Sn4Ge4SeS7 (P1)

This crystal was modelled from SnS (Pnma) by making a 2 + 2 superlattice of Sn and Ge (010) planes, then replacing 12.5% of the S by Se in an ordered pattern.

Method
We optimised the atoms and lattice with plane-wave r2SCAN+rVV10 in VASP. We then ran the hybrid HSE06 (VASP) on the result. For comparison we relaxed it with rev-vdW-DF2 (VASP).

Computing times, on virtual CPUs of a shared Intel Xeon server
Method | k-points | One run
r2SCAN+rVV10 (VASP) | 6×4×3 | 5 min on 16 CPUs
rev-vdW-DF2 (VASP) | 6×4×3 | 2.9 min on 16 CPUs
HSE06 (VASP) | 4×2×2 | 13 min on 16 CPUs
One run is the wall time to compute the 16-atom cell from scratch, at fixed geometry with those k-points, plus any analysis of its bands, orbitals and charges, which differs between methods.

The formation energy's elemental references include the S8 molecule.

Properties
Method | Band gap (eV) | Formation energy (eV/atom) | Volume per atom (Å³) | Harmonic-mean electron mass (m_e)
r2SCAN+rVV10 | 1.21 | −0.427 | 23.19 | 0.355
HSE06 | 1.46 | n/a | n/a | n/a
rev-vdW-DF2 | 0.99 | −0.475 | 23.14 | n/a

In r2SCAN+rVV10 the gap is indirect.

Structure
The crystal is triclinic (P1). Its primitive cell in extended XYZ format, in Å:
16
Lattice="-4.4741 0.0062 -0.0021 -0.0038 -0.0686 -7.5903 0.0162 -10.9265 -0.0936" pbc="T T T"
Se -0.113 -3.923 -6.581
S -4.457 -3.818 -2.926
S -4.388 -7.198 -4.9
S 0.008 -7.132 -0.963
S -2.323 -1.684 -4.832
S -2.243 -1.621 -0.912
S -2.16 -9.325 -6.638
S -2.24 -9.323 -2.992
Ge -0.715 -1.425 -6.652
Ge -3.796 -9.553 -4.837
Ge -2.854 -4.053 -4.712
Ge -1.544 -6.962 -6.705
Sn -0.561 -1.225 -2.918
Sn -3.903 -9.705 -0.973
Sn -2.743 -4.223 -0.976
Sn -1.663 -6.741 -2.974